Relaxed structures: Au4NCl

Hydrostatic pressure was applied to Au4NCl. The atoms and the lattice relaxed at each pressure.

Au4NCl (I-4m2), unstable to distortion according to a learned potential, relaxed in PBEsol (VASP):
{"group": "I-4m2", "cell": {"a": 6.997, "c": 4.374}, "sites": [["Au", "8i", 0, 0.2734, 0.0607], ["Cl", "2b", 0, 0, 0.5], ["N", "2d", 0, 0.5, 0.75]]}

Au4NCl (I-4m2), unstable to distortion according to a learned potential, relaxed in LDA (SIESTA):
{"group": "I-4m2", "cell": {"a": 6.982, "c": 4.316}, "sites": [["Au", "8i", 0, 0.273, 0.0588], ["Cl", "2b", 0, 0, 0.5], ["N", "2d", 0, 0.5, 0.75]]}

Au4NCl (I-4m2), at 4 GPa, relaxed in r2SCAN (VASP):
{"group": "I-4m2", "cell": {"a": 7.007, "c": 4.374}, "sites": [["Au", "8i", 0, 0.2734, 0.0602], ["Cl", "2b", 0, 0, 0.5], ["N", "2d", 0, 0.5, 0.75]]}

Au4NCl (I-4m2), at 4 GPa, relaxed in PBEsol (VASP):
{"group": "I-4m2", "cell": {"a": 6.931, "c": 4.31}, "sites": [["Au", "8i", 0, 0.2722, 0.063], ["Cl", "2b", 0, 0, 0.5], ["N", "2d", 0, 0.5, 0.75]]}

Au4NCl (I-4m2), at 4 GPa, relaxed in LDA (SIESTA):
{"group": "I-4m2", "cell": {"a": 6.92, "c": 4.265}, "sites": [["Au", "8i", 0, 0.272, 0.061], ["Cl", "2b", 0, 0, 0.5], ["N", "2d", 0, 0.5, 0.75]]}

Au4NCl (I-4m2), at 8 GPa, relaxed in r2SCAN (VASP):
{"group": "I-4m2", "cell": {"a": 6.945, "c": 4.316}, "sites": [["Au", "8i", 0, 0.2724, 0.0624], ["Cl", "2b", 0, 0, 0.5], ["N", "2d", 0, 0.5, 0.75]]}

Au4NCl (I-4m2), at 8 GPa, relaxed in PBEsol (VASP):
{"group": "I-4m2", "cell": {"a": 6.879, "c": 4.251}, "sites": [["Au", "8i", 0, 0.2713, 0.0648], ["Cl", "2b", 0, 0, 0.5], ["N", "2d", 0, 0.5, 0.75]]}

Au4NCl (I-4m2), at 8 GPa, relaxed in LDA (SIESTA):
{"group": "I-4m2", "cell": {"a": 6.875, "c": 4.211}, "sites": [["Au", "8i", 0, 0.2712, 0.0627], ["Cl", "2b", 0, 0, 0.5], ["N", "2d", 0, 0.5, 0.75]]}

Au4NCl (I-4m2), at 16 GPa, relaxed in r2SCAN (VASP):
{"group": "I-4m2", "cell": {"a": 6.853, "c": 4.215}, "sites": [["Au", "8i", 0, 0.2707, 0.0657], ["Cl", "2b", 0, 0, 0.5], ["N", "2d", 0, 0.5, 0.75]]}

Au4NCl (I-4m2), at 16 GPa, relaxed in PBEsol (VASP):
{"group": "I-4m2", "cell": {"a": 6.806, "c": 4.141}, "sites": [["Au", "8i", 0, 0.2697, 0.0676], ["Cl", "2b", 0, 0, 0.5], ["N", "2d", 0, 0.5, 0.75]]}

Au4NCl (I-4m2), at 16 GPa, relaxed in LDA (SIESTA):
{"group": "I-4m2", "cell": {"a": 6.809, "c": 4.107}, "sites": [["Au", "8i", 0, 0.2698, 0.0659], ["Cl", "2b", 0, 0, 0.5], ["N", "2d", 0, 0.5, 0.75]]}
